Monoclinic Tl2SrPbI6 from first principles

Tl2SrPbI6 was modelled from TlPbI3 (Cmcm) by replacing 50% of the Pb by Sr in an ordered pattern.

VASP relaxed the cell in r2SCAN, with PBE PAW potentials (Sr_sv, I, Tl_d, Pb_d), a 450 eV cutoff, Gaussian smearing of 0.02 eV. That geometry also served for the hybrid HSE06@PBE (GPAW). A copy was also relaxed with PBEsol (VASP).

Computing times, on virtual CPUs of a shared server
Method | k-points | One run
r2SCAN (VASP) | 6×6×2 | not given
r2SCAN (GPAW) | 6×6×2 | 25 min on 8 CPUs
PBEsol (VASP) | 6×6×2 | not given
GLLB-SC (GPAW) | 6×6×2 | 4.5 min on 4 CPUs
HSE06@PBE (GPAW) | 3×3×1 | 2.1 min on 4 CPUs
One run is the wall time to compute the 10-atom cell from scratch, at fixed geometry with those k-points, plus any analysis of its bands, orbitals and charges, which differs between methods.

The HSE06@PBE k-mesh misses a band edge, which was reached by a step of 0.25 eV along the r2SCAN bands. Spin-orbit coupling is left out of the properties listed below, though the crystal holds I, Pb and Tl. The formation energy's elemental references include the I2 molecule. In PBEsol, the valence edge lies off the points of symmetry and was only roughly located, which at times puts the hole mass 10% or more off.

Band gap (eV): r2SCAN gives 2.81, HSE06@PBE gives 3.10, PBEsol gives 2.24
Formation energy (eV/atom): r2SCAN gives −1.266, PBEsol gives −1.111
Volume per atom (Å³): r2SCAN gives 43.01, PBEsol gives 40.42
Harmonic-mean electron mass (m_e): r2SCAN gives 0.388, PBEsol gives 0.329
Harmonic-mean hole mass (m_e): PBEsol gives 1.22

In r2SCAN the gap is indirect; the valence edge is mainly I p. GLLB-SC in the program GPAW disagrees on the band gap, giving 4.13 eV.

At 0 K, the machine-learned potential PET-MAD-S 1.6 finds no imaginary vibration in a supercell of 40 atoms.

{"space_group": "C2/m (No. 12)", "abc_angstrom": [15.345, 4.701, 11.923], "angles": [90, 90.35, 90], "sites": [["I", "4i", 0.0838, 0, 0.2529], ["I", "4i", 0.3602, 0, 0.4392], ["I", "4i", 0.3581, 0, 0.0584], ["Tl", "4i", 0.7499, 0, 0.25], ["Sr", "2a", 0, 0, 0], ["Pb", "2c", 0, 0, 0.5]]}